Relaxed structures: LiYS2

In LiYS2, every Li atom was replaced by Na or Rb. Each began in the structure of LiYS2, and the atoms and the lattice relaxed within its symmetry.

LiYS2 (P-3m1), relaxed in SOGGA (VASP):
{"group": "P-3m1", "cell": {"a": 3.785, "c": 6.346}, "sites": [["Li", "1a", 0, 0, 0], ["S", "2d", "1/3", "2/3", 0.2487], ["Y", "1b", 0, 0, 0.5]]}

LiYS2 (P-3m1), relaxed in MS2 (VASP):
{"group": "P-3m1", "cell": {"a": 3.836, "c": 6.421}, "sites": [["Li", "1a", 0, 0, 0], ["S", "2d", "1/3", "2/3", 0.2509], ["Y", "1b", 0, 0, 0.5]]}

LiYS2 (P-3m1), relaxed in sX-LDA (VASP):
{"group": "P-3m1", "cell": {"a": 3.787, "c": 6.307}, "sites": [["Li", "1a", 0, 0, 0], ["S", "2d", "1/3", "2/3", 0.2485], ["Y", "1b", 0, 0, 0.5]]}

LiYS2 (P-3m1), relaxed in LDA (SIESTA):
{"group": "P-3m1", "cell": {"a": 3.764, "c": 6.299}, "sites": [["Li", "1a", 0, 0, 0], ["S", "2d", "1/3", "2/3", 0.2478], ["Y", "1b", 0, 0, 0.5]]}

NaYS2 (P-3m1), relaxed in HSE06 (VASP):
{"group": "P-3m1", "cell": {"a": 3.921, "c": 6.949}, "sites": [["Na", "1a", 0, 0, 0], ["S", "2d", "1/3", "2/3", 0.2773], ["Y", "1b", 0, 0, 0.5]]}

NaYS2 (P-3m1), relaxed in PBEsol (Quantum ESPRESSO):
{"group": "P-3m1", "cell": {"a": 3.887, "c": 6.903}, "sites": [["Na", "1a", 0, 0, 0], ["S", "2d", "1/3", "2/3", 0.2764], ["Y", "1b", 0, 0, 0.5]]}

NaYS2 (P-3m1), relaxed in r2SCAN (VASP):
{"group": "P-3m1", "cell": {"a": 3.926, "c": 6.918}, "sites": [["Na", "1a", 0, 0, 0], ["S", "2d", "1/3", "2/3", 0.275], ["Y", "1b", 0, 0, 0.5]]}

NaYS2 (P-3m1), relaxed in WC (GPAW):
{"group": "P-3m1", "cell": {"a": 3.885, "c": 6.907}, "sites": [["Na", "1a", 0, 0, 0], ["S", "2d", "1/3", "2/3", 0.2766], ["Y", "1b", 0, 0, 0.5]]}

NaYS2 (P-3m1), relaxed in SOGGA (VASP):
{"group": "P-3m1", "cell": {"a": 3.872, "c": 6.883}, "sites": [["Na", "1a", 0, 0, 0], ["S", "2d", "1/3", "2/3", 0.2757], ["Y", "1b", 0, 0, 0.5]]}

NaYS2 (P-3m1), relaxed in MS2 (VASP):
{"group": "P-3m1", "cell": {"a": 3.912, "c": 6.906}, "sites": [["Na", "1a", 0, 0, 0], ["S", "2d", "1/3", "2/3", 0.2743], ["Y", "1b", 0, 0, 0.5]]}

NaYS2 (P-3m1), relaxed in sX-LDA (VASP):
{"group": "P-3m1", "cell": {"a": 3.869, "c": 6.814}, "sites": [["Na", "1a", 0, 0, 0], ["S", "2d", "1/3", "2/3", 0.2741], ["Y", "1b", 0, 0, 0.5]]}

NaYS2 (P-3m1), relaxed in LDA (SIESTA):
{"group": "P-3m1", "cell": {"a": 3.843, "c": 6.794}, "sites": [["Na", "1a", 0, 0, 0], ["S", "2d", "1/3", "2/3", 0.2733], ["Y", "1b", 0, 0, 0.5]]}

RbYS2 (P-3m1), relaxed in HSE06 (VASP):
{"group": "P-3m1", "cell": {"a": 4.033, "c": 7.844}, "sites": [["Rb", "1a", 0, 0, 0], ["S", "2d", "1/3", "2/3", 0.3098], ["Y", "1b", 0, 0, 0.5]]}

RbYS2 (P-3m1), relaxed in WC (GPAW):
{"group": "P-3m1", "cell": {"a": 3.988, "c": 7.759}, "sites": [["Rb", "1a", 0, 0, 0], ["S", "2d", "1/3", "2/3", 0.308], ["Y", "1b", 0, 0, 0.5]]}

RbYS2 (P-3m1), relaxed in SOGGA (VASP):
{"group": "P-3m1", "cell": {"a": 3.976, "c": 7.745}, "sites": [["Rb", "1a", 0, 0, 0], ["S", "2d", "1/3", "2/3", 0.3077], ["Y", "1b", 0, 0, 0.5]]}

RbYS2 (P-3m1), relaxed in MS2 (VASP):
{"group": "P-3m1", "cell": {"a": 4.031, "c": 7.847}, "sites": [["Rb", "1a", 0, 0, 0], ["S", "2d", "1/3", "2/3", 0.3089], ["Y", "1b", 0, 0, 0.5]]}

RbYS2 (P-3m1), relaxed in sX-LDA (VASP):
{"group": "P-3m1", "cell": {"a": 3.975, "c": 7.706}, "sites": [["Rb", "1a", 0, 0, 0], ["S", "2d", "1/3", "2/3", 0.3073], ["Y", "1b", 0, 0, 0.5]]}

RbYS2 (P-3m1), relaxed in LDA (SIESTA):
{"group": "P-3m1", "cell": {"a": 3.943, "c": 7.638}, "sites": [["Rb", "1a", 0, 0, 0], ["S", "2d", "1/3", "2/3", 0.3054], ["Y", "1b", 0, 0, 0.5]]}
